Relaxed structures: La2ZnO2

One point defect at a time was put into La2ZnO2: O vacancy; Zn vacancy; La interstitial. The perfect cell has 25 atoms. Its lattice was held, and the atoms relaxed.

La2ZnO2 (I4/mmm), relaxed in r2SCAN:
{"group": "I4/mmm", "cell": {"a": 4.149, "c": 12.744}, "sites": [["La", "4e", 0, 0, 0.3428], ["O", "4d", 0, 0.5, 0.25], ["Zn", "2a", 0, 0, 0]]}

La2ZnO2 (I4/mmm), relaxed in PBEsol:
{"group": "I4/mmm", "cell": {"a": 4.096, "c": 12.668}, "sites": [["La", "4e", 0, 0, 0.3429], ["O", "4d", 0, 0.5, 0.25], ["Zn", "2a", 0, 0, 0]]}

A neutral O vacancy in La2ZnO2 (I4/mmm), 25-atom cell, relaxed in r2SCAN:
{"group": "I-4", "cell": {"a": 9.277, "c": 12.744}, "sites": [["La", "4e", 0, 0, 0.3441], ["La", "8g", 0.1009, 0.299, 0.8423], ["La", "8g", 0.1035, 0.2908, 0.1547], ["O", "2d", 0, 0.5, 0.75], ["O", "8g", 0.0986, 0.7997, 0.7479], ["O", "8g", 0.0995, 0.7971, 0.2518], ["Zn", "2a", 0, 0, 0], ["Zn", "8g", 0.0969, 0.3098, 0.4934]]}

A neutral O vacancy in La2ZnO2 (I4/mmm), 25-atom cell, relaxed in PBEsol:
{"group": "I-4", "cell": {"a": 9.159, "c": 12.668}, "sites": [["La", "4e", 0, 0, 0.344], ["La", "8g", 0.1006, 0.2988, 0.8426], ["La", "8g", 0.1029, 0.2912, 0.1547], ["O", "2d", 0, 0.5, 0.75], ["O", "8g", 0.0992, 0.7997, 0.7479], ["O", "8g", 0.0994, 0.7968, 0.2521], ["Zn", "2a", 0, 0, 0], ["Zn", "8g", 0.0976, 0.3097, 0.4936]]}

A neutral Zn vacancy in La2ZnO2 (I4/mmm), 25-atom cell, relaxed in r2SCAN:
{"group": "I4/m", "cell": {"a": 9.277, "c": 12.744}, "sites": [["La", "4e", 0, 0, 0.3421], ["La", "16i", 0.1017, 0.3019, 0.1576], ["O", "4d", 0, 0.5, 0.25], ["O", "16i", 0.0997, 0.7998, 0.248], ["Zn", "8h", 0.1014, 0.292, 0.5]]}

A neutral Zn vacancy in La2ZnO2 (I4/mmm), 25-atom cell, relaxed in PBEsol:
{"group": "I4/m", "cell": {"a": 9.159, "c": 12.668}, "sites": [["La", "4e", 0, 0, 0.3421], ["La", "16i", 0.1027, 0.3028, 0.1575], ["O", "4d", 0, 0.5, 0.25], ["O", "16i", 0.0993, 0.8001, 0.2467], ["Zn", "8h", 0.099, 0.2893, 0.5]]}

A neutral La interstitial in La2ZnO2 (I4/mmm), 25-atom cell, relaxed in r2SCAN:
26
Lattice="-2.0744 6.2232 6.3722 -6.2232 -2.0744 6.3722 2.0744 -6.2232 6.3722" pbc="T T T"
O -2.231 0.037 2.795
O -0.232 -1.948 3.017
La -0.275 0.064 4.324
Zn -1.515 -1.894 6.337
Zn -3.757 -2.196 6.357
Zn -2.269 2.312 6.37
La 1.538 -5.979 7.063
La -0.399 -3.905 8.383
La -4.172 0.013 8.419
La -0.27 0.058 8.443
La -4.471 4.008 8.368
La -4.33 -4.194 8.469
O -6.434 -0.093 9.212
O -4.399 2.028 9.573
O -2.314 -4.131 9.668
O -4.409 -2.056 9.669
O -0.257 -1.987 9.686
O -2.251 0.06 9.796
La -2.151 -6.242 10.662
La -6.465 1.971 10.672
La -2.338 2.23 10.703
La -2.361 -2.078 10.814
Zn -4.424 -4.497 12.749
Zn -4.113 0.084 12.743
O -4.422 -2.112 15.857
O -6.394 0.003 16.085

A neutral La interstitial in La2ZnO2 (I4/mmm), 25-atom cell, relaxed in PBEsol:
26
Lattice="-2.048 6.1439 6.3342 -6.1439 -2.048 6.3342 2.048 -6.1439 6.3342" pbc="T T T"
O -2.181 0.035 2.778
O -0.236 -1.949 3.089
La -0.248 0.091 4.284
Zn -3.723 -2.25 6.301
Zn -1.49 -1.768 6.309
Zn -2.178 2.193 6.33
La 1.533 -5.751 7.029
La -0.456 -3.873 8.293
La -4.051 0.011 8.338
La -4.384 3.969 8.311
La -4.308 -4.168 8.44
La -0.238 0.084 8.413
O -6.34 -0.123 9.028
O -4.339 1.998 9.495
O -2.306 -4.068 9.627
O -4.324 -2.038 9.568
O -0.271 -1.971 9.583
O -2.207 0.05 9.759
La -2.093 -6.161 10.604
La -6.394 1.891 10.557
La -2.334 2.185 10.681
La -2.324 -2.05 10.771
Zn -4.43 -4.321 12.683
Zn -4.193 0.04 12.676
O -4.334 -2.105 15.805
O -6.309 -0.006 16.072
